Sc5Ru4Pt (P4/mmm)

The starting structure is a calculated one from the Alexandria database (agm003638856).

Method
We optimised the atoms and lattice with plane-wave r2SCAN in our DFT code, keeping the symmetry. We then ran the hybrid HSE06 (our DFT code) on the result. For comparison we relaxed it with PBEsol (our DFT code) and the machine-learned potential PET-OMat-S.

Computing times, on virtual CPUs of a shared AMD EPYC server
Method | k-points | One run
r2SCAN (our DFT code) | 9×9×2 | 41 s on 1 CPU
r2SCAN (VASP) | 9×9×2 | not given
PBEsol (our DFT code) | 9×9×2 | 24 s on 1 CPU
HSE06 (our DFT code) | 9×9×2 | 42 s on 6 CPUs
HSEsol (our DFT code) | 9×9×2 | 41 s on 6 CPUs
PET-OMat-S | n/a | under 1 s on 1 CPU
One run is the wall time to compute the 10-atom cell from scratch, at fixed geometry with those k-points, plus any analysis of its bands, orbitals and charges, which differs between methods.

HSE06 tends to make a metal's bands too wide and its moments too large, so a GGA is often nearer to measurement. The density of states is a broadened average over interpolated bands, and can be 20% or more from the value at the Fermi level itself.

Structure
data_Sc5Ru4Pt
_symmetry_space_group_name_H-M 'P4/mmm'
_symmetry_Int_Tables_number 123
_cell_length_a 3.208
_cell_length_b 3.208
_cell_length_c 16.052
_cell_angle_alpha 90
_cell_angle_beta 90
_cell_angle_gamma 90
loop_
_atom_site_label
_atom_site_fract_x
_atom_site_fract_y
_atom_site_fract_z
Sc1 0 0 0
Sc2 0 0 0.1979
Sc3 0 0 0.3937
Ru1 0.5 0.5 0.1002
Ru2 0.5 0.5 0.3004
Pt1 0.5 0.5 0.5

Properties
Formation energy (eV/atom): r2SCAN gives −0.778, PBEsol gives −0.682, PET-OMat-S gives −0.680
Volume per atom (Å³): r2SCAN gives 16.52, PBEsol gives 16.11, PET-OMat-S gives 16.79
Bulk modulus (GPa): PBEsol gives 157, PET-OMat-S gives 138
Density of states at E_F (states/eV per atom): r2SCAN gives 0.55, HSE06 gives 0.38, PBEsol gives 0.64
Shear modulus (GPa): PBEsol gives 62, PET-OMat-S gives 48
Debye temperature from elasticity (K): PBEsol gives 357, PET-OMat-S gives 318
Highest phonon at Γ (cm⁻¹): PBEsol gives 311, PET-OMat-S gives 289

It has no band gap in r2SCAN, and the states at the Fermi level are mainly Sc d and Ru d. It has none in HSE06 or HSEsol either.

Stability
At 0 K, PBEsol finds no imaginary vibration at the zone centre.